Relaxed structures: CaCuO2

In CaCuO2, one O atom in 16 was replaced by P, Cl or Se. All runs used one cell of 32 atoms, in which the atoms and the lattice relaxed.

Cl substituting for O in CaCuO2 (P4/mmm), 1 in 16, relaxed in r2SCAN:
{"group": "Immm", "cell": {"a": 7.749, "b": 7.853, "c": 12.763}, "sites": [["Ca", "8m", 0.2276, 0.5, 0.3666], ["Ca", "8m", 0.2436, 0, 0.3757], ["Cl", "2a", 0, 0, 0], ["Cu", "4g", 0, 0.27, 0], ["Cu", "4h", 0, 0.2478, 0.5], ["Cu", "8l", 0, 0.2473, 0.2451], ["O", "2b", 0, 0.5, 0.5], ["O", "2c", 0, 0, 0.5], ["O", "2d", 0, 0.5, 0], ["O", "4i", 0, 0, 0.2482], ["O", "4j", 0, 0.5, 0.2456], ["O", "8k", 0.25, 0.25, 0.25], ["O", "8n", 0.246, 0.2458, 0.5]]}

Cl substituting for O in CaCuO2 (P4/mmm), 1 in 16, relaxed in PBEsol:
{"group": "Immm", "cell": {"a": 7.712, "b": 7.814, "c": 12.699}, "sites": [["Ca", "8m", 0.2274, 0, 0.1331], ["Ca", "8m", 0.2435, 0.5, 0.1244], ["Cl", "2b", 0, 0.5, 0.5], ["Cu", "4g", 0, 0.2521, 0], ["Cu", "4h", 0, 0.2305, 0.5], ["Cu", "8l", 0, 0.2526, 0.2551], ["O", "2a", 0, 0, 0], ["O", "2c", 0, 0, 0.5], ["O", "2d", 0, 0.5, 0], ["O", "4i", 0, 0, 0.2543], ["O", "4j", 0, 0.5, 0.2518], ["O", "8k", 0.25, 0.25, 0.25], ["O", "8n", 0.2463, 0.2535, 0]]}

Se substituting for O in CaCuO2 (P4/mmm), 1 in 16, relaxed in r2SCAN:
32
Lattice="0 7.7585 -0.0044 -7.869 0 0 3.9345 3.8755 6.4835" pbc="T T T"
Ca -3.94 3.888 0.021
Se -0.006 2.02 1.448
O -3.94 1.816 1.463
O -0.006 5.748 1.56
Cu -5.871 5.787 1.647
Cu -2.01 5.787 1.647
O -3.94 5.865 1.556
O -5.717 3.888 1.727
O -2.164 3.888 1.727
O -5.887 7.688 1.72
O -1.993 7.688 1.72
Cu -5.723 1.914 1.771
Cu -2.158 1.914 1.771
Ca -3.94 7.678 3.183
Ca -3.94 3.964 3.27
Ca -0.006 4.046 3.345
Ca -0.006 7.628 3.318
O -3.94 5.843 4.698
O -3.94 9.727 4.7
Cu -1.939 9.71 4.768
Cu 1.928 9.71 4.768
O -1.963 3.892 4.923
O 1.951 3.892 4.923
Cu -1.997 5.832 4.889
O -0.006 5.841 4.864
Cu 1.985 5.832 4.889
O -1.975 7.772 4.897
O 1.963 7.772 4.897
O -0.006 9.697 4.861
Ca -3.94 7.993 6.251
Ca -3.94 11.406 6.375
Ca -0.006 11.588 6.469

Se substituting for O in CaCuO2 (P4/mmm), 1 in 16, relaxed in PBEsol:
32
Lattice="0 7.7427 -0.0275 -7.7974 0 0 3.8987 3.8483 6.463" pbc="T T T"
Ca -3.905 3.861 0.033
O -3.905 1.729 1.432
Se -0.006 2.05 1.359
O -0.006 5.674 1.518
O -3.905 5.881 1.493
Cu -5.823 5.75 1.642
Cu -1.986 5.75 1.642
O -5.905 7.655 1.727
O -1.904 7.655 1.727
Cu -5.674 1.892 1.808
Cu -2.135 1.892 1.808
O -5.624 3.852 1.759
O -2.186 3.852 1.759
Ca -3.905 7.65 3.114
Ca -3.905 3.967 3.316
Ca -0.006 4.026 3.306
Ca -0.006 7.633 3.306
O -3.905 5.88 4.641
O -3.905 9.7 4.641
Cu -1.925 9.69 4.707
Cu 1.913 9.69 4.707
O -0.006 5.813 4.82
O -0.006 9.695 4.759
O -1.963 3.884 4.934
O 1.951 3.884 4.934
Cu -1.977 5.82 4.864
Cu 1.965 5.82 4.864
O -1.931 7.758 4.889
O 1.919 7.758 4.889
Ca -3.905 7.972 6.155
Ca -3.905 11.316 6.392
Ca -0.006 11.534 6.383
